Computed properties of Pt5InGe (P4/mmm)

The starting structure is a calculated one, made by putting other elements into a structure from the Materials Project or the Crystallography Open Database and relaxing it with the learned potential PET-OMat.

Our DFT code relaxed the cell in r2SCAN, with our DFT code's soft PAW datasets, plane waves to 500 eV, Gaussian smearing of 0.1 eV. A copy was also relaxed with PBEsol (our DFT code).

Computing times, on virtual CPUs of a shared AMD EPYC server
Method | k-points | One run
r2SCAN (our DFT code) | 10×10×6 | 78 s on 1 CPU
PBEsol (our DFT code) | 10×10×6 | 49 s on 1 CPU
TM (VASP) | 10×10×6 | not given
SCAN (GPAW) | 10×10×6 | not given
HSE06 (our DFT code) | 8×8×5 | 46 s on 6 CPUs
One run is the wall time to compute the 7-atom cell from scratch, at fixed geometry with those k-points, plus any analysis of its bands, orbitals and charges, which differs between methods.

The resistivity is only the part that phonons cause in a perfect, ordered crystal, by the Boltzmann equation with harmonic phonons and no thermal expansion. In tests, half of 74 compounds measured 1.1 to 2 times r2SCAN's value, or 1.2 to 2.1 times PBEsol's, in part from their defects. A quarter measured more, carbides often several times as much, and a few about a third less than was computed. Spin-orbit coupling is left out, and can matter with Pt: in tests with Ta, W, Re, Ir and Pt, leaving it out put the resistivity 4 to 36% low. The mean over directions is the inverse of the mean conductivity, and is near a polycrystal's value.

Tetragonal, P4/mmm (No. 123), with a = 3.991 Å, c = 7.182 Å
Ge 1b (0, 0, 1/2)
In 1c (1/2, 1/2, 0)
Pt 1a (0, 0, 0), 4i (0, 1/2, 0.286)

Property | Method and value
Formation energy (eV/atom) | r2SCAN gives −0.450, PBEsol gives −0.398
Volume per atom (Å³) | r2SCAN gives 16.34, PBEsol gives 16.11
Resistivity from phonons at 300 K (mean over directions), in μΩ cm | r2SCAN gives 16.2, PBEsol gives 17.7
Bulk modulus (GPa) | PBEsol gives 218

It has no band gap in r2SCAN, and the states at the Fermi level are mainly Pt d. It has none in HSE06 either.

At 0 K, r2SCAN finds no imaginary vibration in a supercell of 126 atoms.